Relaxed structures: SnB2O3F2

In SnB2O3F2, a fraction x of the Sn atoms was replaced by Ge. Every composition used one cell of 16 atoms with 2 of these sites, and the atoms and the lattice relaxed.

SnB2O3F2 (Cm), relaxed in r2SCAN+rVV10 (VASP):
{"group": "Cm", "cell": {"a": 4.498, "b": 7.791, "c": 4.638, "beta": 90.01}, "sites": [["B", "4b", 0, 0.3333, 0.4269], ["F", "4b", 0.0001, 0.3333, 0.7369], ["O", "2a", 0.3917, 0, 0.3235], ["O", "4b", 0.3042, 0.3042, 0.3235], ["Sn", "2a", 0.4999, 0.5, 0.0099]]}

SnB2O3F2 (started in Cm), relaxed in rev-vdW-DF2 (VASP):
{"group": "P31m", "cell": {"a": 4.525, "c": 4.704}, "sites": [["B", "2b", "1/3", "2/3", 0.5732], ["F", "2b", "1/3", "2/3", 0.2647], ["O", "3c", 0, 0.6068, 0.6753], ["Sn", "1a", 0, 0, 0.99]]}

SnGeB4O6F4 (Cm), relaxed in rev-vdW-DF2 (VASP):
{"group": "Cm", "cell": {"a": 10.364, "b": 7.766, "c": 4.486, "beta": 115.64}, "sites": [["B", "4b", 0.2126, 0.1676, 0.715], ["B", "4b", 0.2129, 0.3344, 0.2102], ["F", "4b", 0.366, 0.3339, 0.3662], ["F", "4b", 0.3668, 0.1675, 0.8662], ["Ge", "2a", 0.0306, 0, 0.0309], ["O", "2a", 0.1591, 0.5, 0.2689], ["O", "2a", 0.1622, 0, 0.7833], ["O", "4b", 0.1602, 0.3057, 0.8529], ["O", "4b", 0.1608, 0.19, 0.3527], ["Sn", "2a", 0.4977, 0, 0.4985]]}

GeB2O3F2 (Cm), relaxed in r2SCAN+rVV10 (VASP):
{"group": "Cm", "cell": {"a": 4.415, "b": 7.647, "c": 4.522, "beta": 90.01}, "sites": [["B", "4b", 0, 0.3333, 0.424], ["F", "4b", 0, 0.3333, 0.7353], ["Ge", "2a", 0.4999, 0.5, 0.044], ["O", "2a", 0.1261, 0.5, 0.3152], ["O", "4b", 0.1869, 0.1869, 0.3152]]}

GeB2O3F2 (started in Cm), relaxed in rev-vdW-DF2 (VASP):
{"group": "P31m", "cell": {"a": 4.447, "c": 4.591}, "sites": [["B", "2b", "1/3", "2/3", 0.5759], ["F", "2b", "1/3", "2/3", 0.2665], ["Ge", "1a", 0, 0, 0.9561], ["O", "3c", 0, 0.6232, 0.6836]]}
